Relaxed structures: Cs2LiTlCl6

Biaxial strain was applied to Cs2LiTlCl6 in the (001) plane. Positive strain is tensile. The atoms and the rest of the lattice relaxed, so that the only stress is the imposed one.

Cs2LiTlCl6 (Fm-3m), relaxed in AM05 (Quantum ESPRESSO):
{"group": "Fm-3m", "cell": {"a": 10.487}, "sites": [["Cl", "24e", 0, 0, 0.2514], ["Cs", "8c", 0.25, 0.25, 0.25], ["Li", "4a", 0, 0, 0], ["Tl", "4b", 0, 0, 0.5]]}

Cs2LiTlCl6 (Fm-3m), relaxed in r2SCAN+D3(BJ)-ATM (our DFT code):
{"group": "Fm-3m", "cell": {"a": 10.375}, "sites": [["Cl", "24e", 0, 0, 0.2494], ["Cs", "8c", 0.25, 0.25, 0.25], ["Li", "4a", 0, 0, 0], ["Tl", "4b", 0, 0, 0.5]]}

Cs2LiTlCl6 (Fm-3m), +0.5% biaxial strain in the (001) plane, relaxed in r2SCAN (our DFT code):
{"group": "I4/mmm", "cell": {"a": 7.42, "c": 10.392}, "sites": [["Cl", "4e", 0, 0, 0.2489], ["Cl", "8h", 0.2487, 0.2487, 0.5], ["Cs", "4d", 0, 0.5, 0.25], ["Li", "2a", 0, 0, 0], ["Tl", "2b", 0, 0, 0.5]]}

Cs2LiTlCl6 (Fm-3m), +0.5% biaxial strain in the (001) plane, relaxed in PBEsol (our DFT code):
{"group": "I4/mmm", "cell": {"a": 7.337, "c": 10.28}, "sites": [["Cl", "4e", 0, 0, 0.2477], ["Cl", "8h", 0.2499, 0.2499, 0], ["Cs", "4d", 0, 0.5, 0.25], ["Li", "2a", 0, 0, 0], ["Tl", "2b", 0, 0, 0.5]]}

Cs2LiTlCl6 (Fm-3m), +0.5% biaxial strain in the (001) plane, relaxed in AM05 (Quantum ESPRESSO):
{"group": "I4/mmm", "cell": {"a": 7.453, "c": 10.43}, "sites": [["Cl", "4e", 0, 0, 0.2496], ["Cl", "8h", 0.2473, 0.2473, 0.5], ["Cs", "4d", 0, 0.5, 0.25], ["Li", "2a", 0, 0, 0], ["Tl", "2b", 0, 0, 0.5]]}

Cs2LiTlCl6 (Fm-3m), +1% biaxial strain in the (001) plane, relaxed in r2SCAN (our DFT code):
{"group": "I4/mmm", "cell": {"a": 7.456, "c": 10.345}, "sites": [["Cl", "4e", 0, 0, 0.2476], ["Cl", "8h", 0.2475, 0.2475, 0.5], ["Cs", "4d", 0, 0.5, 0.25], ["Li", "2a", 0, 0, 0], ["Tl", "2b", 0, 0, 0.5]]}

Cs2LiTlCl6 (Fm-3m), +1% biaxial strain in the (001) plane, relaxed in PBEsol (our DFT code):
{"group": "I4/mmm", "cell": {"a": 7.374, "c": 10.237}, "sites": [["Cl", "4e", 0, 0, 0.2465], ["Cl", "8h", 0.2491, 0.2491, 0.5], ["Cs", "4d", 0, 0.5, 0.25], ["Li", "2a", 0, 0, 0], ["Tl", "2b", 0, 0, 0.5]]}

Cs2LiTlCl6 (Fm-3m), +1% biaxial strain in the (001) plane, relaxed in AM05 (Quantum ESPRESSO):
{"group": "I4/mmm", "cell": {"a": 7.49, "c": 10.378}, "sites": [["Cl", "4e", 0, 0, 0.2478], ["Cl", "8h", 0.246, 0.246, 0.5], ["Cs", "4d", 0, 0.5, 0.25], ["Li", "2a", 0, 0, 0], ["Tl", "2b", 0, 0, 0.5]]}

Cs2LiTlCl6 (Fm-3m), +1.5% biaxial strain in the (001) plane, relaxed in r2SCAN (our DFT code):
{"group": "I4/mmm", "cell": {"a": 7.493, "c": 10.299}, "sites": [["Cl", "4e", 0, 0, 0.2462], ["Cl", "8h", 0.2464, 0.2464, 0.5], ["Cs", "4d", 0, 0.5, 0.25], ["Li", "2a", 0, 0, 0], ["Tl", "2b", 0, 0, 0.5]]}

Cs2LiTlCl6 (Fm-3m), +1.5% biaxial strain in the (001) plane, relaxed in PBEsol (our DFT code):
{"group": "I4/mmm", "cell": {"a": 7.41, "c": 10.196}, "sites": [["Cl", "4e", 0, 0, 0.2453], ["Cl", "8h", 0.248, 0.248, 0.5], ["Cs", "4d", 0, 0.5, 0.25], ["Li", "2a", 0, 0, 0], ["Tl", "2b", 0, 0, 0.5]]}

Cs2LiTlCl6 (Fm-3m), +1.5% biaxial strain in the (001) plane, relaxed in AM05 (Quantum ESPRESSO):
{"group": "I4/mmm", "cell": {"a": 7.527, "c": 10.328}, "sites": [["Cl", "4e", 0, 0, 0.246], ["Cl", "8h", 0.2447, 0.2447, 0.5], ["Cs", "4d", 0, 0.5, 0.25], ["Li", "2a", 0, 0, 0], ["Tl", "2b", 0, 0, 0.5]]}

Cs2LiTlCl6 (Fm-3m), +1.5% biaxial strain in the (001) plane, relaxed in r2SCAN+D3(BJ)-ATM (our DFT code):
{"group": "I4/mmm", "cell": {"a": 7.446, "c": 10.242}, "sites": [["Cl", "4e", 0, 0, 0.2458], ["Cl", "8h", 0.2476, 0.2476, 0.5], ["Cs", "4d", 0, 0.5, 0.25], ["Li", "2a", 0, 0, 0], ["Tl", "2b", 0, 0, 0.5]]}

Cs2LiTlCl6 (Fm-3m), +1.5% biaxial strain in the (001) plane, other dimensions held, relaxed in r2SCAN (our DFT code):
{"group": "I4/mmm", "cell": {"a": 7.493, "c": 10.441}, "sites": [["Cl", "4e", 0, 0, 0.249], ["Cl", "8h", 0.2468, 0.2468, 0.5], ["Cs", "4d", 0, 0.5, 0.25], ["Li", "2a", 0, 0, 0], ["Tl", "2b", 0, 0, 0.5]]}

Cs2LiTlCl6 (Fm-3m), +1.5% biaxial strain in the (001) plane, other dimensions held, relaxed in PBEsol (our DFT code):
{"group": "I4/mmm", "cell": {"a": 7.41, "c": 10.325}, "sites": [["Cl", "4e", 0, 0, 0.2478], ["Cl", "8h", 0.2483, 0.2483, 0.5], ["Cs", "4d", 0, 0.5, 0.25], ["Li", "2a", 0, 0, 0], ["Tl", "2b", 0, 0, 0.5]]}

Cs2LiTlCl6 (Fm-3m), +1.5% biaxial strain in the (001) plane, other dimensions held, relaxed in AM05 (Quantum ESPRESSO):
{"group": "I4/mmm", "cell": {"a": 7.527, "c": 10.487}, "sites": [["Cl", "4e", 0, 0, 0.2496], ["Cl", "8h", 0.2454, 0.2454, 0.5], ["Cs", "4d", 0, 0.5, 0.25], ["Li", "2a", 0, 0, 0], ["Tl", "2b", 0, 0, 0.5]]}
